Relaxed structures: Sn5Ge5Si6

The amount of Sb in Sn5Ge5Si6 was varied, by putting it in place of one Ge atom (site 2 of 5) in cells of 32 and 16 atoms. In each cell the atoms and the lattice relaxed.

Sn5Ge5Si6 (Cm), relaxed in r2SCAN (our DFT code):
{"group": "Cm", "cell": {"a": 28.051, "b": 4.127, "c": 7.205, "beta": 104.58}, "sites": [["Ge", "2a", 0.0413, 0.5, 0.5297], ["Ge", "2a", 0.0778, 0, 0.4307], ["Ge", "2a", 0.2038, 0.5, 0.6919], ["Ge", "2a", 0.3342, 0.5, 0.5206], ["Ge", "2a", 0.4261, 0.5, 0.5988], ["Si", "2a", 0.1684, 0, 0.5171], ["Si", "2a", 0.1751, 0.5, 0.9833], ["Si", "2a", 0.2944, 0.5, 0.7772], ["Si", "2a", 0.4247, 0, 0.0913], ["Si", "2a", 0.4504, 0.5, 0.9592], ["Si", "2a", 0.4517, 0, 0.4469], ["Sn", "2a", 0.0445, 0, 0.0624], ["Sn", "2a", 0.0805, 0.5, 0.8934], ["Sn", "2a", 0.1985, 0, 0.2018], ["Sn", "2a", 0.3, 0, 0.3167], ["Sn", "2a", 0.3286, 0, 0.9789]]}

Sn5Ge5Si6 (Cm), relaxed in N12 (VASP):
{"group": "Cm", "cell": {"a": 27.894, "b": 4.071, "c": 7.185, "beta": 104.71}, "sites": [["Ge", "2a", 0.0404, 0.5, 0.5264], ["Ge", "2a", 0.0788, 0, 0.4331], ["Ge", "2a", 0.2045, 0.5, 0.6924], ["Ge", "2a", 0.3343, 0.5, 0.5227], ["Ge", "2a", 0.4267, 0.5, 0.5989], ["Si", "2a", 0.169, 0, 0.5174], ["Si", "2a", 0.1748, 0.5, 0.9804], ["Si", "2a", 0.2949, 0.5, 0.7777], ["Si", "2a", 0.4252, 0, 0.0944], ["Si", "2a", 0.4495, 0.5, 0.9615], ["Si", "2a", 0.4512, 0, 0.4423], ["Sn", "2a", 0.0436, 0, 0.0658], ["Sn", "2a", 0.0805, 0.5, 0.8899], ["Sn", "2a", 0.1978, 0, 0.2009], ["Sn", "2a", 0.2997, 0, 0.3159], ["Sn", "2a", 0.3292, 0, 0.9803]]}

Sn5Ge5Si6 (Cm), relaxed in r2SCAN+SOC (our DFT code):
{"group": "Cm", "cell": {"a": 28.045, "b": 4.127, "c": 7.201, "beta": 104.57}, "sites": [["Ge", "2a", 0.0413, 0.5, 0.5296], ["Ge", "2a", 0.0778, 0, 0.4306], ["Ge", "2a", 0.2038, 0.5, 0.692], ["Ge", "2a", 0.3341, 0.5, 0.5205], ["Ge", "2a", 0.4261, 0.5, 0.5987], ["Si", "2a", 0.1684, 0, 0.5173], ["Si", "2a", 0.1751, 0.5, 0.9836], ["Si", "2a", 0.2944, 0.5, 0.7774], ["Si", "2a", 0.4247, 0, 0.0913], ["Si", "2a", 0.4504, 0.5, 0.9592], ["Si", "2a", 0.4517, 0, 0.4469], ["Sn", "2a", 0.0445, 0, 0.0621], ["Sn", "2a", 0.0805, 0.5, 0.8935], ["Sn", "2a", 0.1985, 0, 0.2019], ["Sn", "2a", 0.3, 0, 0.3166], ["Sn", "2a", 0.3286, 0, 0.9789]]}

Sn5Ge5Si6 (Cm), relaxed in HSE06 (our DFT code):
{"group": "Cm", "cell": {"a": 28.032, "b": 4.127, "c": 7.204, "beta": 104.64}, "sites": [["Ge", "2a", 0.0412, 0.5, 0.5293], ["Ge", "2a", 0.0779, 0, 0.4307], ["Ge", "2a", 0.2039, 0.5, 0.6926], ["Ge", "2a", 0.334, 0.5, 0.5202], ["Ge", "2a", 0.4261, 0.5, 0.5983], ["Si", "2a", 0.1686, 0, 0.5172], ["Si", "2a", 0.175, 0.5, 0.9841], ["Si", "2a", 0.2947, 0.5, 0.7785], ["Si", "2a", 0.4248, 0, 0.0909], ["Si", "2a", 0.4503, 0.5, 0.9588], ["Si", "2a", 0.4513, 0, 0.4462], ["Sn", "2a", 0.0444, 0, 0.0625], ["Sn", "2a", 0.0805, 0.5, 0.8929], ["Sn", "2a", 0.1985, 0, 0.2019], ["Sn", "2a", 0.3001, 0, 0.3165], ["Sn", "2a", 0.3287, 0, 0.9794]]}

Sb substituting for Ge (site 2 of 5) in Sn5Ge5Si6 (Cm), 10% Sb, relaxed in r2SCAN (our DFT code):
32
Lattice="-0.0006 -8.3715 0.0005 -1.8513 -4.1863 6.971 -12.2459 2.0924 -6.9291" pbc="T T T"
Sn -10.377 -4.186 -5.182
Sn -10.448 -0.001 -5.1
Si -7.934 -4.183 -4.389
Si -7.968 0 -4.4
Ge -12.114 -8.371 -3.121
Sb -12.096 -4.186 -3.026
Sn -4.244 -6.274 -2.217
Sn -4.259 -2.1 -2.216
Ge -7.806 -8.37 -1.963
Ge -7.851 -4.187 -1.952
Ge -11.349 -6.439 -1.803
Ge -11.351 -1.932 -1.801
Si -5.435 -8.37 -1.301
Si -5.461 -4.189 -1.3
Si -8.968 -6.307 -1.214
Si -8.968 -2.064 -1.215
Si -1.319 -4.19 -0.432
Si -1.324 0.003 -0.433
Sn -12.936 -6.266 0.238
Sn -12.939 -2.109 0.24
Ge -4.972 -8.38 1.044
Ge -4.968 -4.179 1.04
Sn -8.833 -6.275 1.398
Sn -8.845 -2.095 1.397
Ge -2.572 -8.393 1.766
Ge -2.569 -4.167 1.764
Sn -6.136 -6.277 1.998
Sn -6.153 -2.097 1.999
Si -2.358 -6.281 3.147
Si -2.228 -10.463 3.192
Si -3.53 -10.463 5.283
Si -3.551 -6.283 5.297

Sb substituting for Ge (site 2 of 5) in Sn5Ge5Si6 (Cm), 10% Sb, relaxed in PBEsol (our DFT code):
32
Lattice="-0.0007 -8.3523 -0.0004 -1.8462 -4.176 6.9453 -12.2038 2.0867 -6.9018" pbc="T T T"
Sn -10.344 -4.185 -5.136
Sn -10.401 -0.013 -5.094
Si -7.9 -4.17 -4.36
Si -7.933 0.001 -4.371
Ge -12.084 -8.353 -3.136
Sb -12.075 -4.173 -2.993
Sn -4.231 -6.257 -2.211
Sn -4.246 -2.097 -2.199
Ge -7.775 -8.349 -1.942
Ge -7.823 -4.176 -1.931
Ge -11.302 -6.436 -1.807
Ge -11.305 -1.913 -1.798
Si -5.413 -8.348 -1.296
Si -5.445 -4.182 -1.291
Si -8.931 -6.29 -1.212
Si -8.93 -2.059 -1.213
Si -1.321 -4.178 -0.439
Si -1.329 0.003 -0.441
Sn -12.892 -6.272 0.225
Sn -12.898 -2.101 0.231
Ge -4.946 -8.36 1.043
Ge -4.942 -4.171 1.041
Sn -8.81 -6.258 1.391
Sn -8.827 -2.087 1.39
Ge -2.552 -8.375 1.762
Ge -2.55 -4.153 1.76
Sn -6.115 -6.264 1.994
Sn -6.137 -2.092 1.985
Si -2.368 -6.264 3.129
Si -2.237 -10.439 3.175
Si -3.52 -10.437 5.264
Si -3.539 -6.266 5.279

Sb substituting for Ge (site 2 of 5) in Sn5Ge5Si6 (Cm), 10% Sb, relaxed in N12 (VASP):
32
Lattice="-0.0006 -8.3018 0.0001 -1.8372 -4.1511 6.9285 -12.162 2.0746 -6.8895" pbc="T T T"
Sn -10.312 -4.153 -5.148
Sn -10.372 -0.004 -5.057
Si -7.892 -4.148 -4.359
Si -7.916 0 -4.366
Ge -12.048 -8.303 -3.103
Sb -12.03 -4.151 -3.009
Sn -4.203 -6.22 -2.195
Sn -4.218 -2.082 -2.192
Ge -7.747 -8.3 -1.948
Ge -7.792 -4.151 -1.941
Ge -11.254 -6.382 -1.798
Ge -11.254 -1.921 -1.796
Si -5.394 -8.299 -1.296
Si -5.422 -4.154 -1.295
Si -8.894 -6.251 -1.207
Si -8.893 -2.048 -1.207
Si -1.316 -4.154 -0.447
Si -1.32 0.001 -0.448
Sn -12.854 -6.208 0.217
Sn -12.857 -2.101 0.218
Ge -4.934 -8.308 1.026
Ge -4.931 -4.144 1.022
Sn -8.789 -6.224 1.385
Sn -8.801 -2.076 1.384
Ge -2.545 -8.324 1.756
Ge -2.544 -4.132 1.755
Sn -6.097 -6.224 1.989
Sn -6.115 -2.077 1.988
Si -2.349 -6.228 3.138
Si -2.225 -10.377 3.185
Si -3.492 -10.376 5.254
Si -3.511 -6.23 5.264

Sb substituting for Ge (site 2 of 5) in Sn5Ge5Si6 (Cm), 10% Sb, relaxed in r2SCAN+SOC (our DFT code):
32
Lattice="-0.0005 -8.3735 0.0005 -1.8478 -4.1873 6.9677 -12.243 2.093 -6.9311" pbc="T T T"
Sn -10.376 -4.186 -5.179
Sn -10.444 -0.002 -5.109
Si -7.933 -4.184 -4.39
Si -7.967 -0.001 -4.402
Ge -12.107 -8.374 -3.128
Sb -12.092 -4.186 -3.021
Sn -4.244 -6.275 -2.219
Sn -4.259 -2.101 -2.216
Ge -7.804 -8.372 -1.966
Ge -7.849 -4.188 -1.954
Ge -11.341 -6.445 -1.808
Ge -11.343 -1.928 -1.805
Si -5.434 -8.371 -1.305
Si -5.461 -4.19 -1.303
Si -8.962 -6.309 -1.217
Si -8.962 -2.064 -1.217
Si -1.319 -4.191 -0.433
Si -1.324 0.003 -0.434
Sn -12.929 -6.271 0.231
Sn -12.932 -2.105 0.234
Ge -4.971 -8.382 1.04
Ge -4.967 -4.181 1.038
Sn -8.828 -6.278 1.395
Sn -8.84 -2.096 1.394
Ge -2.571 -8.395 1.764
Ge -2.569 -4.168 1.763
Sn -6.132 -6.279 1.996
Sn -6.149 -2.097 1.996
Si -2.356 -6.282 3.145
Si -2.226 -10.466 3.191
Si -3.527 -10.465 5.282
Si -3.549 -6.284 5.295

Sb substituting for Ge (site 2 of 5) in Sn5Ge5Si6 (Cm), 10% Sb, relaxed in HSE06 (our DFT code):
32
Lattice="0.0096 -8.3592 -0.0102 -1.8343 -4.169 6.9581 -12.2604 2.0954 -6.943" pbc="T T T"
Sn -10.385 -4.173 -5.203
Sn -10.453 0.005 -5.113
Si -7.947 -4.179 -4.407
Si -7.976 -0.001 -4.416
Ge -12.109 -8.349 -3.149
Sb -12.094 -4.168 -3.05
Sn -4.238 -6.256 -2.23
Sn -4.255 -2.09 -2.225
Ge -7.8 -8.351 -1.992
Ge -7.851 -4.176 -1.971
Ge -11.335 -6.414 -1.835
Ge -11.345 -1.923 -1.825
Si -5.427 -8.353 -1.328
Si -5.459 -4.177 -1.317
Si -8.956 -6.294 -1.231
Si -8.963 -2.056 -1.231
Si -1.304 -4.184 -0.433
Si -1.314 0.004 -0.429
Sn -12.917 -6.235 0.208
Sn -12.929 -2.091 0.218
Ge -4.967 -8.361 1.02
Ge -4.971 -4.165 1.025
Sn -8.826 -6.258 1.376
Sn -8.843 -2.077 1.376
Ge -2.567 -8.37 1.744
Ge -2.571 -4.15 1.747
Sn -6.132 -6.264 1.984
Sn -6.156 -2.086 1.992
Si -2.34 -6.261 3.133
Si -2.212 -10.442 3.169
Si -3.512 -10.435 5.267
Si -3.537 -6.257 5.288

Sb substituting for Ge (site 2 of 5) in Sn5Ge5Si6 (Cm), 20% Sb, relaxed in r2SCAN (our DFT code):
16
Lattice="-0.0014 -4.2372 0.0004 1.8314 0.0014 -6.9396 12.3785 2.1219 6.967" pbc="T T T"
Sn 3.763 -2.119 -5.213
Si 6.206 -2.115 -4.392
Sb 1.975 -2.118 -3.099
Sn 9.916 0.002 -2.181
Ge 6.322 -2.116 -1.953
Ge 2.827 0 -1.754
Si 8.713 -2.116 -1.308
Si 5.222 0.002 -1.214
Si 12.85 -2.114 -0.438
Sn 1.126 -0.001 0.214
Ge 9.172 -2.114 1.037
Sn 5.334 0.002 1.395
Ge 11.572 -2.114 1.753
Sn 8.033 0.005 2.001
Si 11.817 0.004 3.133
Si 10.65 0.002 5.302

Sb substituting for Ge (site 2 of 5) in Sn5Ge5Si6 (Cm), 20% Sb, relaxed in PBEsol (our DFT code):
16
Lattice="-0.0029 -4.2235 0.002 1.8263 0.0047 -6.9168 12.3238 2.1168 6.9379" pbc="T T T"
Sn 3.756 -2.108 -5.196
Si 6.192 -2.103 -4.372
Sb 1.956 -2.11 -3.096
Sn 9.872 0.004 -2.173
Ge 6.296 -2.106 -1.941
Ge 2.812 0.002 -1.75
Si 8.675 -2.106 -1.304
Si 5.201 0.006 -1.217
Si 12.788 -2.103 -0.446
Sn 1.115 0 0.214
Ge 9.142 -2.103 1.034
Sn 5.308 0.003 1.383
Ge 11.536 -2.105 1.746
Sn 8.002 0.01 1.992
Si 11.751 0.007 3.114
Si 10.604 0.003 5.281

Sb substituting for Ge (site 2 of 5) in Sn5Ge5Si6 (Cm), 20% Sb, relaxed in N12 (VASP):
16
Lattice="-0.0021 -4.2015 0.0007 1.817 0.0021 -6.8959 12.2734 2.1057 6.921" pbc="T T T"
Sn 3.724 -2.101 -5.174
Si 6.144 -2.095 -4.362
Sb 1.942 -2.1 -3.076
Sn 9.848 0.004 -2.159
Ge 6.276 -2.098 -1.943
Ge 2.811 0 -1.742
Si 8.646 -2.096 -1.305
Si 5.182 0.003 -1.205
Si 12.735 -2.094 -0.458
Sn 1.102 -0.002 0.204
Ge 9.099 -2.095 1.017
Sn 5.273 0.003 1.385
Ge 11.488 -2.094 1.743
Sn 7.966 0.006 1.99
Si 11.71 0.007 3.126
Si 10.578 0.004 5.268

Sb substituting for Ge (site 2 of 5) in Sn5Ge5Si6 (Cm), 20% Sb, relaxed in r2SCAN+SOC (our DFT code):
16
Lattice="-0.0019 -4.2363 0.0007 1.8313 0.002 -6.9385 12.3767 2.1225 6.9656" pbc="T T T"
Sn 3.763 -2.117 -5.214
Si 6.204 -2.113 -4.392
Sb 1.975 -2.117 -3.1
Sn 9.915 0.003 -2.18
Ge 6.32 -2.115 -1.953
Ge 2.827 0.001 -1.755
Si 8.711 -2.114 -1.308
Si 5.221 0.004 -1.213
Si 12.848 -2.112 -0.436
Sn 1.126 -0.001 0.213
Ge 9.17 -2.113 1.037
Sn 5.334 0.003 1.395
Ge 11.57 -2.113 1.753
Sn 8.032 0.006 2.002
Si 11.815 0.005 3.132
Si 10.649 0.003 5.302

Sb substituting for Ge (site 2 of 5) in Sn5Ge5Si6 (Cm), 20% Sb, relaxed in HSE06 (our DFT code):
16
Lattice="-0.0002 -4.2523 -0.0003 1.828 -0.0003 -6.9402 12.3148 2.1272 6.9576" pbc="T T T"
Sn 3.749 -2.128 -5.215
Si 6.19 -2.127 -4.405
Sb 1.974 -2.126 -3.101
Sn 9.862 0.001 -2.191
Ge 6.281 -2.126 -1.964
Ge 2.807 0 -1.767
Si 8.676 -2.125 -1.317
Si 5.21 0 -1.224
Si 12.796 -2.125 -0.431
Sn 1.132 -0.001 0.222
Ge 9.123 -2.125 1.033
Sn 5.303 0 1.383
Ge 11.522 -2.125 1.749
Sn 7.996 0.001 1.999
Si 11.754 0.001 3.119
Si 10.594 0.001 5.307
